Tetragonal ZrTa3Si4C8 from first principles

This crystal was derived from NbSiC2 (P-4m2; itself made from SiC by substitution) by replacing 75% of the Nb by Ta in an ordered pattern, then replacing Nb by Zr.

Method
The geometry is from PBEsol (VASP, 520 eV cutoff) under symmetry constraints. Values from the machine-learned potential PET-OMAD-S follow a separate relaxation.

Computing times, on virtual CPUs of a shared server
Method | k-points | One run
PBEsol (VASP) | 6×6×6 | 3.4 min on 2 CPUs
PET-OMAD-S | n/a | under 1 s on 1 CPU
One run is the wall time to compute the 16-atom cell from scratch, at fixed geometry with those k-points, plus any analysis of its bands, orbitals and charges, which differs between methods.

The density of states is a broadened average over interpolated bands, and can be 20% or more from the value at the Fermi level itself. The formation energy's elemental references include diamond-cubic C.

Properties
Property | Method and value
Formation energy (eV/atom) | PBEsol gives 0.172, PET-OMAD-S gives 0.100
Volume per atom (Å³) | PBEsol gives 12.47, PET-OMAD-S gives 12.42
Bulk modulus (GPa) | PET-OMAD-S gives 193
Density of states within 0.4 eV of E_F (states/eV per atom) | PBEsol gives 0.42

It has no band gap in PBEsol.

Stability
At 0 K, PET-OMAD-S finds no imaginary vibration at the zone centre. In PBEsol it is unstable against its elements.

Structure
{"space_group": "I-4m2 (No. 119)", "abc_angstrom": [6.457, 6.457, 9.571], "angles": [90, 90, 90], "sites": [["C", "8i", 0, 0.2506, 0.1122], ["C", "8i", 0.2396, 0, 0.3909], ["Si", "8g", 0.2519, 0.2519, 0], ["Ta", "4e", 0, 0, 0.2502], ["Zr", "2d", 0.5, 0, 0.25], ["Ta", "2c", 0, 0.5, 0.25]]}